Crystal record: Bi2Sb2As3Br3 (Cm)

The starting structure is that of Sb2Te3 (R-3m), with half of the Sb replaced by Bi and Te replaced by equal parts of As and Br in one ordered arrangement.

Method
PBE+D3(BJ): plane-wave DFT (VASP), gave the structure

Computing times, on virtual CPUs of a shared server
Method | k-points | One run
PBE+D3(BJ) (VASP) | 8×4×8 | 5.3 min on 4 CPUs
One run is the wall time to compute the 10-atom cell from scratch, at fixed geometry with those k-points, plus any analysis of its bands, orbitals and charges, which differs between methods.

The density of states is a broadened average over interpolated bands, and can be 20% or more from the value at the Fermi level itself. The formation energy's elemental references include the Br2 molecule.

Structure
Monoclinic, Cm (No. 8), with a = 15.183 Å, b = 4.053 Å, c = 9.179 Å, β = 90.7°
As 2a (0.8172, 0, 0.337), 2a (0.6722, 0, 0.196), 2a (0.4943, 0, 0.548)
Br 2a (0.0183, 0, 0.922), 2a (0.2997, 0, 0.949), 2a (0.2027, 0, 0.610)
Sb 2a (0.0827, 0, 0.322), 2a (0.6160, 0, 0.775)
Bi 2a (0.4144, 0, 0.198), 2a (0.8826, 0, 0.644)

Properties
Property | PBE+D3(BJ)
Formation energy (eV/atom) | −0.219
Volume per atom (Å³) | 28.24
Density of states at E_F (states/eV per atom) | 0.26

It has no band gap in PBE+D3(BJ).